Relaxed structures: Zr3CN2

One point defect at a time was put into Zr3CN2: C vacancy; Zr vacancy (site 3 of 4); C interstitial. The perfect cell has 36 atoms. Its lattice was held, and the atoms relaxed.

Zr3CN2 (P-6m2), relaxed in PBEsol:
{"group": "P-6m2", "cell": {"a": 3.197, "c": 16.42}, "sites": [["C", "2g", 0, 0, 0.4144], ["N", "2g", 0, 0, 0.0821], ["N", "2g", 0, 0, 0.2454], ["Zr", "1c", "1/3", "2/3", 0], ["Zr", "1f", "2/3", "1/3", 0.5], ["Zr", "2h", "1/3", "2/3", 0.3346], ["Zr", "2i", "2/3", "1/3", 0.1662]]}

A neutral C vacancy in Zr3CN2 (P-6m2), 36-atom cell, relaxed in r2SCAN:
{"group": "P31m", "cell": {"a": 5.577, "c": 16.586}, "sites": [["C", "1a", 0, 0, 0.5034], ["C", "2b", "1/3", "2/3", 0.498], ["C", "2b", "1/3", "2/3", 0.67], ["N", "1a", 0, 0, 0.1655], ["N", "1a", 0, 0, 0.3302], ["N", "1a", 0, 0, 0.8316], ["N", "1a", 0, 0, 0.9999], ["N", "2b", "1/3", "2/3", 0.001], ["N", "2b", "1/3", "2/3", 0.1652], ["N", "2b", "1/3", "2/3", 0.3286], ["N", "2b", "1/3", "2/3", 0.8376], ["Zr", "3c", 0, 0.3328, 0.4176], ["Zr", "3c", 0, 0.3334, 0.0836], ["Zr", "3c", 0, 0.3421, 0.7521], ["Zr", "3c", 0, 0.6592, 0.5809], ["Zr", "3c", 0, 0.6663, 0.2492], ["Zr", "3c", 0, 0.6673, 0.9165]]}

A neutral C vacancy in Zr3CN2 (P-6m2), 36-atom cell, relaxed in PBEsol:
{"group": "P31m", "cell": {"a": 5.538, "c": 16.42}, "sites": [["C", "1a", 0, 0, 0.4967], ["C", "2b", "1/3", "2/3", 0.3303], ["C", "2b", "1/3", "2/3", 0.5017], ["N", "1a", 0, 0, 0.0001], ["N", "1a", 0, 0, 0.1684], ["N", "1a", 0, 0, 0.6695], ["N", "1a", 0, 0, 0.8344], ["N", "2b", "1/3", "2/3", 0.1627], ["N", "2b", "1/3", "2/3", 0.671], ["N", "2b", "1/3", "2/3", 0.8348], ["N", "2b", "1/3", "2/3", 0.9991], ["Zr", "3c", 0, 0.3327, 0.0836], ["Zr", "3c", 0, 0.3337, 0.7506], ["Zr", "3c", 0, 0.3402, 0.419], ["Zr", "3c", 0, 0.6584, 0.2477], ["Zr", "3c", 0, 0.6666, 0.9165], ["Zr", "3c", 0, 0.6671, 0.5829]]}

A neutral Zr vacancy (site 3 of 4) in Zr3CN2 (P-6m2), 36-atom cell, relaxed in r2SCAN:
{"group": "P-62m", "cell": {"a": 5.577, "c": 16.586}, "sites": [["C", "6i", 0, 0.3513, 0.4117], ["N", "6i", 0, 0.3321, 0.0817], ["N", "6i", 0, 0.3362, 0.2445], ["Zr", "2d", "1/3", "2/3", 0.5], ["Zr", "2e", 0, 0, 0.1655], ["Zr", "3f", 0, 0.6655, 0], ["Zr", "4h", "1/3", "2/3", 0.1667], ["Zr", "6i", 0, 0.6732, 0.3373]]}

A neutral Zr vacancy (site 3 of 4) in Zr3CN2 (P-6m2), 36-atom cell, relaxed in PBEsol:
{"group": "P-62m", "cell": {"a": 5.538, "c": 16.42}, "sites": [["C", "6i", 0, 0.6543, 0.0864], ["N", "6i", 0, 0.6641, 0.254], ["N", "6i", 0, 0.6676, 0.4179], ["Zr", "2c", "1/3", "2/3", 0], ["Zr", "2e", 0, 0, 0.3334], ["Zr", "3g", 0, 0.3339, 0.5], ["Zr", "4h", "1/3", "2/3", 0.3327], ["Zr", "6i", 0, 0.328, 0.1636]]}

A neutral C interstitial in Zr3CN2 (P-6m2), 36-atom cell, relaxed in r2SCAN:
37
Lattice="4.8299 2.7885 0 4.8299 -2.7885 0 0 0 -16.5857" pbc="T T T"
Zr 1.61 -0.886 -15.229
Zr 4.827 -0.884 -15.228
Zr 8.053 -0.884 -15.228
N 4.834 -2.704 -13.923
N 3.216 0.084 -13.923
N 6.44 0.08 -13.912
Zr 3.213 -1.737 -12.475
Zr 6.44 -1.727 -12.485
Zr 4.837 1.051 -12.475
C 4.798 -2.637 -11.158
C 3.252 0.152 -11.158
C 6.44 0.135 -11.123
Zr 1.61 -0.651 -9.821
Zr 4.789 -0.823 -9.744
Zr 8.09 -0.823 -9.744
C 6.44 0.534 -8.551
C 3.27 -0.019 -8.23
C 9.609 -0.019 -8.23
C 6.44 -0.618 -8.018
Zr 4.796 0.84 -6.895
Zr 8.083 0.84 -6.895
Zr 1.61 0.631 -6.704
N 3.265 -0.15 -5.404
N 6.44 -0.12 -5.417
N 4.784 2.638 -5.404
Zr 4.83 -1.029 -4.088
Zr 6.44 1.73 -4.063
Zr 3.22 1.76 -4.088
N 3.217 -0.074 -2.715
N 6.44 -0.079 -2.715
N 4.833 2.715 -2.715
Zr 1.61 0.89 -1.366
Zr 4.828 0.891 -1.366
Zr 8.051 0.891 -1.366
N -0.001 0 -0.023
N 3.221 0 -0.023
N 6.44 0 -0.019

A neutral C interstitial in Zr3CN2 (P-6m2), 36-atom cell, relaxed in PBEsol:
37
Lattice="4.796 2.769 0 4.796 -2.769 0 0 0 -16.4203" pbc="T T T"
Zr 1.599 -0.875 -15.075
Zr 4.793 -0.874 -15.075
Zr 7.996 -0.874 -15.075
N 4.799 -2.68 -13.782
N 3.194 0.089 -13.782
N 6.395 0.085 -13.77
Zr 3.19 -1.718 -12.359
Zr 6.395 -1.709 -12.368
Zr 4.804 1.051 -12.359
C 4.763 -2.609 -11.05
C 3.23 0.16 -11.05
C 6.395 0.146 -11.004
Zr 1.599 -0.634 -9.732
Zr 4.756 -0.809 -9.65
Zr 8.033 -0.809 -9.65
C 6.395 0.535 -8.475
C 3.237 -0.017 -8.152
C 9.553 -0.017 -8.152
C 6.395 -0.621 -7.937
Zr 4.767 0.823 -6.816
Zr 8.023 0.823 -6.816
Zr 1.599 0.618 -6.625
N 6.395 -0.129 -5.368
N 3.244 -0.16 -5.347
N 4.749 2.609 -5.347
Zr 4.798 -1.03 -4.047
Zr 3.195 1.739 -4.047
Zr 6.395 1.714 -4.023
N 3.195 -0.079 -2.688
N 6.395 -0.084 -2.689
N 4.799 2.69 -2.688
Zr 1.599 0.881 -1.351
Zr 4.794 0.882 -1.352
Zr 7.995 0.882 -1.352
N 4.795 -2.769 -0.02
N 3.198 0 -0.02
N 6.395 0 -0.017
